Relaxed structures: CdGeAs2

Biaxial strain was applied to CdGeAs2 in the (110) plane. Positive strain is tensile. The atoms and the rest of the lattice relaxed, so that the only stress is the imposed one.

CdGeAs2 (I-42d), relaxed in MS1 (VASP):
{"group": "I-42d", "cell": {"a": 5.983, "c": 11.408}, "sites": [["As", "8d", 0.2226, 0.25, 0.625], ["Cd", "4a", 0, 0, 0], ["Ge", "4b", 0, 0, 0.5]]}

CdGeAs2 (I-42d), -1.5% biaxial strain in the (110) plane, relaxed in PBEsol (GPAW):
{"group": "Fdd2", "cell": {"a": 8.274, "b": 8.5, "c": 11.16}, "sites": [["As", "16b", 0.0117, 0.2375, 0.8737], ["Cd", "8a", 0, 0, 0.2519], ["Ge", "8a", 0, 0, 0.7507]]}

CdGeAs2 (I-42d), -1.5% biaxial strain in the (110) plane, relaxed in r2SCAN (VASP):
{"group": "Fdd2", "cell": {"a": 8.337, "b": 8.562, "c": 11.136}, "sites": [["As", "16b", 0.014, 0.2351, 0.8738], ["Cd", "8a", 0, 0, 0.2518], ["Ge", "8a", 0, 0, 0.7507]]}

CdGeAs2 (I-42d), -0.75% biaxial strain in the (110) plane, relaxed in PBEsol (GPAW):
{"group": "Fdd2", "cell": {"a": 8.337, "b": 8.449, "c": 11.245}, "sites": [["As", "16b", 0.0119, 0.2377, 0.8744], ["Cd", "8a", 0, 0, 0.2509], ["Ge", "8a", 0, 0, 0.7503]]}

CdGeAs2 (I-42d), -0.75% biaxial strain in the (110) plane, relaxed in r2SCAN (VASP):
{"group": "Fdd2", "cell": {"a": 8.4, "b": 8.511, "c": 11.221}, "sites": [["As", "16b", 0.0142, 0.2647, 0.1256], ["Cd", "8a", 0, 0, 0.2491], ["Ge", "8a", 0, 0, 0.7497]]}

CdGeAs2 (I-42d), +0.75% biaxial strain in the (110) plane, relaxed in PBEsol (GPAW):
{"group": "Fdd2", "cell": {"a": 8.355, "b": 8.463, "c": 11.415}, "sites": [["As", "16b", 0.0119, 0.2377, 0.6244], ["Cd", "8a", 0, 0, 0.0008], ["Ge", "8a", 0, 0, 0.5003]]}

CdGeAs2 (I-42d), +0.75% biaxial strain in the (110) plane, relaxed in r2SCAN (VASP):
{"group": "Fdd2", "cell": {"a": 8.418, "b": 8.527, "c": 11.391}, "sites": [["As", "16b", 0.0142, 0.2646, 0.8755], ["Cd", "8a", 0, 0, 0.9993], ["Ge", "8a", 0, 0, 0.4996]]}

CdGeAs2 (I-42d), +1.5% biaxial strain in the (110) plane, relaxed in PBEsol (GPAW):
{"group": "Fdd2", "cell": {"a": 8.312, "b": 8.526, "c": 11.5}, "sites": [["As", "16b", 0.0116, 0.2625, 0.8761], ["Cd", "8a", 0, 0, 0.9984], ["Ge", "8a", 0, 0, 0.4995]]}

CdGeAs2 (I-42d), +1.5% biaxial strain in the (110) plane, relaxed in r2SCAN (VASP):
{"group": "Fdd2", "cell": {"a": 8.378, "b": 8.59, "c": 11.476}, "sites": [["As", "16b", 0.014, 0.2352, 0.624], ["Cd", "8a", 0, 0, 0.0015], ["Ge", "8a", 0, 0, 0.5006]]}

CdGeAs2 (I-42d), +1.5% biaxial strain in the (110) plane, relaxed in MS1 (VASP):
{"group": "Fdd2", "cell": {"a": 8.383, "b": 8.588, "c": 11.579}, "sites": [["As", "16b", 0.013, 0.2356, 0.6241], ["Cd", "8a", 0, 0, 0.0019], ["Ge", "8a", 0, 0, 0.4999]]}

CdGeAs2 (I-42d), +1.5% biaxial strain in the (110) plane, other dimensions held, relaxed in PBEsol (GPAW):
{"group": "Fdd2", "cell": {"a": 8.4, "b": 8.526, "c": 11.5}, "sites": [["As", "16b", 0.012, 0.2624, 0.8756], ["Cd", "8a", 0, 0, 0.9991], ["Ge", "8a", 0, 0, 0.4997]]}

CdGeAs2 (I-42d), +1.5% biaxial strain in the (110) plane, other dimensions held, relaxed in r2SCAN (VASP):
{"group": "Fdd2", "cell": {"a": 8.463, "b": 8.59, "c": 11.476}, "sites": [["As", "16b", 0.0143, 0.2353, 0.6244], ["Cd", "8a", 0, 0, 0.0007], ["Ge", "8a", 0, 0, 0.5004]]}
